Relaxed structures: Cu2BiS3

A uniaxial stress strained Cu2BiS3 along [100]. Positive strain is tensile. Indices refer to the conventional cell of the ordered crystal (Pc). The atoms and the rest of the lattice relaxed, so that the only stress is the imposed one.

Cu2BiS3 (P21/c), -0.75% uniaxial strain along [100], relaxed in PBEsol (GPAW):
{"group": "Pc", "cell": {"a": 6.762, "b": 6.601, "c": 12.841, "beta": 118.88}, "sites": [["Bi", "2a", 0.5984, 0.2668, 0.6029], ["Bi", "2a", 0.8933, 0.2335, 0.3916], ["Cu", "2a", 0.2354, 0.0353, 0.7587], ["Cu", "2a", 0.2459, 0.2498, 0.9972], ["Cu", "2a", 0.2562, 0.4642, 0.2358], ["Cu", "2a", 0.7458, 0.2498, 0.9974], ["S", "2a", 0.2124, 0.0355, 0.5824], ["S", "2a", 0.2793, 0.4648, 0.4121], ["S", "2a", 0.5015, 0.3759, 0.1785], ["S", "2a", 0.5728, 0.0229, 0.4167], ["S", "2a", 0.9188, 0.4775, 0.5778], ["S", "2a", 0.9901, 0.1238, 0.8159]]}

Cu2BiS3 (P21/c), +0.75% uniaxial strain along [100], relaxed in PBEsol (GPAW):
{"group": "Pc", "cell": {"a": 6.864, "b": 6.558, "c": 12.847, "beta": 119.3}, "sites": [["Bi", "2a", 0.5974, 0.265, 0.6027], ["Bi", "2a", 0.8942, 0.2355, 0.3919], ["Cu", "2a", 0.237, 0.0339, 0.7595], ["Cu", "2a", 0.2459, 0.2497, 0.9972], ["Cu", "2a", 0.2547, 0.4652, 0.235], ["Cu", "2a", 0.7457, 0.2498, 0.9973], ["S", "2a", 0.213, 0.0368, 0.5827], ["S", "2a", 0.2786, 0.4635, 0.4118], ["S", "2a", 0.498, 0.3783, 0.1789], ["S", "2a", 0.5755, 0.0242, 0.4155], ["S", "2a", 0.9162, 0.4763, 0.5792], ["S", "2a", 0.9936, 0.121, 0.8155]]}

Cu2BiS3 (P21/c), +1.5% uniaxial strain along [100], relaxed in PBEsol (GPAW):
{"group": "Pc", "cell": {"a": 6.915, "b": 6.546, "c": 12.856, "beta": 119.6}, "sites": [["Bi", "2a", 0.5973, 0.2645, 0.6025], ["Bi", "2a", 0.8944, 0.2359, 0.3921], ["Cu", "2a", 0.2376, 0.0331, 0.7595], ["Cu", "2a", 0.2458, 0.2497, 0.9972], ["Cu", "2a", 0.2541, 0.4661, 0.2349], ["Cu", "2a", 0.7457, 0.2498, 0.9974], ["S", "2a", 0.2143, 0.0373, 0.5829], ["S", "2a", 0.2774, 0.463, 0.4116], ["S", "2a", 0.4961, 0.3801, 0.1793], ["S", "2a", 0.5767, 0.0246, 0.4151], ["S", "2a", 0.9149, 0.4759, 0.5795], ["S", "2a", 0.9954, 0.1192, 0.8151]]}

Cu2BiS3 (P21/c), +1.5% uniaxial strain along [100], other dimensions held, relaxed in PBEsol (GPAW):
{"group": "Pc", "cell": {"a": 6.915, "b": 6.58, "c": 12.893, "beta": 119.48}, "sites": [["Bi", "2a", 0.5971, 0.267, 0.6021], ["Bi", "2a", 0.8946, 0.2333, 0.3924], ["Cu", "2a", 0.2389, 0.0334, 0.7595], ["Cu", "2a", 0.2458, 0.2498, 0.9972], ["Cu", "2a", 0.2527, 0.466, 0.2349], ["Cu", "2a", 0.7458, 0.2498, 0.9974], ["S", "2a", 0.2149, 0.0367, 0.5829], ["S", "2a", 0.2768, 0.4636, 0.4116], ["S", "2a", 0.4949, 0.3799, 0.1791], ["S", "2a", 0.5769, 0.0239, 0.4158], ["S", "2a", 0.9147, 0.4765, 0.5788], ["S", "2a", 0.9967, 0.1196, 0.8153]]}
